Crystal record: FePtNi (I4mm)

This crystal was built from FeCoNi (I4mm; itself made from Fe by substitution) by replacing Co by Pt.

The geometry is from PBE (VASP, 500 eV cutoff) under symmetry constraints. Single-point runs followed with r2SCAN (our DFT code). Values from the machine-learned potential PET-OMat-S follow a separate relaxation.

Computing times, on virtual CPUs of a shared Intel Xeon (Granite Rapids) server
Method | k-points | One run
PBE (VASP) | 14×14×14 | not given
r2SCAN (our DFT code) | 14×14×14 | 2.4 min on 2 CPUs
PET-OMat-S | n/a | under 1 s on 1 CPU
One run is the wall time to compute the 3-atom cell from scratch, at fixed geometry with those k-points, plus any analysis of its bands, orbitals and charges, which differs between methods.

A machine-learned potential finds that this structure, once disturbed, distorts and gains at least 63 meV per atom. The density of states is a broadened average over interpolated bands, and can be 20% or more from the value at the Fermi level itself. The orbitals' densities at the program's own Fermi level add up to more than the PBE density of states. Two such values in three are over 10% too low, and some by half. The Fermi velocity is from interpolated bands, which at times puts it 10 to 20% too low. Bulk FePtNi was computed with parallel spins. At its relaxed geometry under PBE, one antiparallel start ends about 20 meV per magnetic atom higher, and no other order was tried.

The crystal is tetragonal (I4mm). Its primitive cell in extended XYZ format, in Å:
3
Lattice="0 -3.005 0 -3.005 0 0 1.5025 -1.5025 -4.3241" pbc="T T T"
Fe -1.502 -1.502 -1.31
Pt 0 -3.005 -2.872
Ni 0 -3.005 -0.142

Property | Method and value
Formation energy (eV/atom) | PBE gives −0.107, PET-OMat-S gives −0.107
Spin moment per atom (μB) | PBE gives 1.30, r2SCAN gives 1.38
Volume per atom (Å³) | PBE gives 13.02, PET-OMat-S gives 12.96
Density of states at E_F (states/eV per atom) | PBE gives 0.66, r2SCAN gives 0.55
Mean Fermi velocity (10⁵ m/s) | PBE gives 2.9, r2SCAN gives 3.5

It has no band gap in PBE, and the states at the Fermi level are mainly Ni d, Fe d and Pt d. The force field EAM disagrees on the volume per atom, giving 11.67 Å³.

At 0 K, PET-OMat-S finds it unstable against strain.